Tetragonal Rb2NiH4 from first principles

The starting structure is a calculated one, made by putting other elements into a structure from the Materials Project or the Crystallography Open Database and relaxing it with the learned potential PET-OMat.

We optimised the atoms and lattice with plane-wave HSE06 in VASP, keeping the symmetry. For comparison we relaxed it with r2SCAN (VASP) and the machine-learned potential PET-OMat-S.

Computing times, on virtual CPUs of a shared Intel Xeon server
Method | k-points | One run
HSE06 (VASP) | 3×3×3 | 3.9 min on 1 CPU
r2SCAN (VASP) | 6×6×6 | 5.6 min on 1 CPU
sX-LDA (VASP) | 3×3×3 | 4.2 min on 2 CPUs
PET-OMat-S | n/a | under 1 s on 1 CPU
One run is the wall time to compute the 7-atom cell from scratch, at fixed geometry with those k-points, plus any analysis of its bands, orbitals and charges, which differs between methods. Semilocal runs correct the energies, forces and stresses of HSE06 (VASP) and sX-LDA (VASP) for a coarse k-mesh, and a single run's time leaves them out.

The properties listed below are for a state with no moment on Ni. The HSE06 k-mesh is coarse, which can put its gap about 0.05 eV off.

Property | Method and value
Band gap (eV) | HSE06 gives 2.98, r2SCAN gives 1.53
Formation energy (eV/atom) | HSE06 gives −0.269, r2SCAN gives −0.243, PET-OMat-S gives −0.177
Volume per atom (Å³) | HSE06 gives 20.15, r2SCAN gives 19.81, PET-OMat-S gives 20.13
Bulk modulus (GPa) | PET-OMat-S gives 14
Harmonic-mean electron mass (m_e) | r2SCAN gives 0.682

In HSE06 the gap is indirect. GAM in the program VASP disagrees on the formation energy, giving −0.054 eV/atom.

At 0 K, PBEsol in the program VASP finds no imaginary vibration at the zone centre.

The crystal is tetragonal (I4/mmm). Its primitive cell in POSCAR format:
Rb2NiH4
1.0
-3.0015 3.0015 3.9132
3.0015 -3.0015 3.9132
3.0015 3.0015 -3.9132
H Ni Rb
4 1 2
Direct
0.181 0.181 0.362
0.819 0.819 0.638
0.181 0.819 0
0.819 0.181 0
0 0 0
0.75 0.25 0.5
0.25 0.75 0.5

Rb has 8 H at 2.95 Å; Ni has 4 H at 1.54 Å.